ZrTi2Mo3N6 (P3m1)

This crystal was derived from HfTi2Mo3N6 (P3m1; itself made from TiN by substitution) by replacing Hf by Zr.

The DFT code relaxed the cell in PBE, with the DFT code's soft PAW datasets, plane waves to 420 eV, Gaussian smearing of 0.1 eV. A copy was also relaxed with the machine-learned potential SevenNet-l3i5 and r2SCAN.

Computing times, on virtual CPUs of a shared Intel Xeon (Granite Rapids) server
Method | k-points | One run
PBE | 11×11×2 | 58 s on 1 CPU
r2SCAN | 11×11×2 | 46 s on 1 CPU
SevenNet-l3i5 | n/a | under 1 s on 1 CPU
One run is the wall time to compute the 12-atom cell from scratch, at fixed geometry with those k-points, plus any analysis of its bands, orbitals and charges, which differs between methods.

A machine-learned potential finds that this structure, once disturbed, distorts and gains at least 54 meV per atom. The density of states is a broadened average over interpolated bands, and can be 20% or more from the value at the Fermi level itself.

The crystal is trigonal (P3m1). Its primitive cell in POSCAR format:
ZrTi2Mo3N6
1.0
3.0379 0 0
-1.5189 2.6309 0
0 0 15.3969
N Ti Mo Zr
6 2 3 1
Direct
0.6667 0.3333 0.0822
0 0 0.2522
0.3333 0.6667 0.4218
0.6667 0.3333 0.5728
0 0 0.7432
0.3333 0.6667 0.9272
0 0 0.0036
0 0 0.4965
0.3333 0.6667 0.1637
0.6667 0.3333 0.3416
0.3333 0.6667 0.6597
0.6667 0.3333 0.8356

Method | Formation energy (eV/atom) | Volume per atom (Å³) | Density of states within 0.4 eV of E_F (states/eV per atom)
PBE | −0.886 | 10.25 | 0.53
SevenNet-l3i5 | −0.917 | 10.47 | n/a
r2SCAN | −1.044 | 10.17 | 0.49

It has no band gap in PBE, and the states at the Fermi level are mainly Mo d and Ti d.

At 0 K, SevenNet-l3i5 finds it unstable, with imaginary vibration at the zone centre (down to 75i cm⁻¹).